Monoclinic RbSnSe2F from first principles

This crystal was modelled from RbZrSe2F (P21/m) by replacing Zr by Sn.

We optimised the atoms and lattice with plane-wave HSE06 in our DFT code, keeping the symmetry. For comparison we relaxed it with r2SCAN (our DFT code) and the machine-learned potential PET-MAD-S 1.6+D3(BJ).

Computing times, on virtual CPUs of a shared AMD EPYC server
Method | k-points | One run
HSE06 (our DFT code) | 4×7×3 | 2.3 min on 4 CPUs
HSE06 (VASP) | 2×4×2 | not given
r2SCAN (our DFT code) | 4×7×3 | 90 s on 1 CPU
LAK (VASP) | 4×7×3 | not given
DD-RSH-CAM (VASP) | 2×4×2 | not given
PET-MAD-S 1.6+D3(BJ) | n/a | under 1 s on 1 CPU
One run is the wall time to compute the 10-atom cell from scratch, at fixed geometry with those k-points, plus any analysis of its bands, orbitals and charges, which differs between methods. One run of DD-RSH-CAM (VASP) leaves out the run for its permittivity. Semilocal runs correct the energies, forces and stresses of HSE06 (VASP) for a coarse k-mesh, and a single run's time leaves them out.

The crystal is monoclinic, P21/m (No. 11), with a = 8.136 Å, b = 3.884 Å, c = 8.957 Å, β = 106.6°. Its sites are F 2e (0.897, 1/4, 0.299); Se 2e (0.416, 1/4, 0.637), 2e (0.299, 1/4, 0.006); Rb 2e (0.137, 3/4, 0.326); Sn 2e (0.636, 1/4, 0.185).

At 0 K, PBEsol in our DFT code finds no imaginary vibration at the zone centre.

Band gap (eV): HSE06 gives 1.97, r2SCAN gives 1.43
Formation energy (eV/atom): HSE06 gives −1.368, r2SCAN gives −1.460, PET-MAD-S 1.6+D3(BJ) gives −1.486
Volume per atom (Å³): HSE06 gives 27.12, r2SCAN gives 26.65, PET-MAD-S 1.6+D3(BJ) gives 25.75
Bulk modulus (GPa): PET-MAD-S 1.6+D3(BJ) gives 28
Harmonic-mean electron mass (m_e): r2SCAN gives 0.523
Shear modulus (GPa): PET-MAD-S 1.6+D3(BJ) gives 15

In HSE06 the gap is direct; the valence edge is mainly Se p; the conduction edge is mainly Sn s and Se p. vdW-DF2 typically makes a semiconductor's gap 1.0 eV too narrow. VdW-DF2 in the program VASP disagrees on the band gap, giving 0.22 eV. The hybrid DD-RSH-CAM in the program VASP disagrees on the band gap, giving 2.66 eV.